Relaxed structures: HfPdSn

Biaxial strain was applied to HfPdSn in the (111) plane. Positive strain is tensile. The atoms and the rest of the lattice relaxed, so that the only stress is the imposed one.

HfPdSn (F-43m), -2.4% biaxial strain in the (111) plane, relaxed in r2SCAN (VASP):
{"group": "R3m", "cell": {"a": 4.36, "c": 11.147}, "sites": [["Hf", "3a", 0, 0, 0.998], ["Pd", "3a", 0, 0, 0.7493], ["Sn", "3a", 0, 0, 0.5026]]}

HfPdSn (F-43m), -2.4% biaxial strain in the (111) plane, relaxed in PBEsol (Quantum ESPRESSO):
{"group": "R3m", "cell": {"a": 4.342, "c": 11.106}, "sites": [["Hf", "3a", 0, 0, 0.9979], ["Pd", "3a", 0, 0, 0.7495], ["Sn", "3a", 0, 0, 0.5027]]}

HfPdSn (F-43m), -1.2% biaxial strain in the (111) plane, relaxed in r2SCAN (VASP):
{"group": "R3m", "cell": {"a": 4.414, "c": 11.042}, "sites": [["Hf", "3a", 0, 0, 0.999], ["Pd", "3a", 0, 0, 0.7497], ["Sn", "3a", 0, 0, 0.5013]]}

HfPdSn (F-43m), -1.2% biaxial strain in the (111) plane, relaxed in PBEsol (Quantum ESPRESSO):
{"group": "R3m", "cell": {"a": 4.395, "c": 10.998}, "sites": [["Hf", "3a", 0, 0, 0.0011], ["Pd", "3a", 0, 0, 0.2503], ["Sn", "3a", 0, 0, 0.4987]]}

HfPdSn (F-43m), +1.2% biaxial strain in the (111) plane, relaxed in r2SCAN (VASP):
{"group": "R3m", "cell": {"a": 4.521, "c": 10.85}, "sites": [["Hf", "3a", 0, 0, 0.001], ["Pd", "3a", 0, 0, 0.7503], ["Sn", "3a", 0, 0, 0.4987]]}

HfPdSn (F-43m), +1.2% biaxial strain in the (111) plane, relaxed in PBEsol (Quantum ESPRESSO):
{"group": "R3m", "cell": {"a": 4.502, "c": 10.801}, "sites": [["Hf", "3a", 0, 0, 0.0011], ["Pd", "3a", 0, 0, 0.7503], ["Sn", "3a", 0, 0, 0.4987]]}

HfPdSn (F-43m), +2.4% biaxial strain in the (111) plane, relaxed in r2SCAN (VASP):
{"group": "R3m", "cell": {"a": 4.575, "c": 10.76}, "sites": [["Hf", "3a", 0, 0, 0.998], ["Pd", "3a", 0, 0, 0.2493], ["Sn", "3a", 0, 0, 0.5026]]}

HfPdSn (F-43m), +2.4% biaxial strain in the (111) plane, relaxed in PBEsol (Quantum ESPRESSO):
{"group": "R3m", "cell": {"a": 4.556, "c": 10.709}, "sites": [["Hf", "3a", 0, 0, 0.0022], ["Pd", "3a", 0, 0, 0.7505], ["Sn", "3a", 0, 0, 0.4973]]}

HfPdSn (F-43m), +2.4% biaxial strain in the (111) plane, other dimensions held, relaxed in r2SCAN (VASP):
{"group": "R3m", "cell": {"a": 4.575, "c": 10.943}, "sites": [["Hf", "3a", 0, 0, 0.999], ["Pd", "3a", 0, 0, 0.2496], ["Sn", "3a", 0, 0, 0.5014]]}

HfPdSn (F-43m), +2.4% biaxial strain in the (111) plane, other dimensions held, relaxed in PBEsol (Quantum ESPRESSO):
{"group": "R3m", "cell": {"a": 4.556, "c": 10.897}, "sites": [["Hf", "3a", 0, 0, 0.0011], ["Pd", "3a", 0, 0, 0.7503], ["Sn", "3a", 0, 0, 0.4985]]}
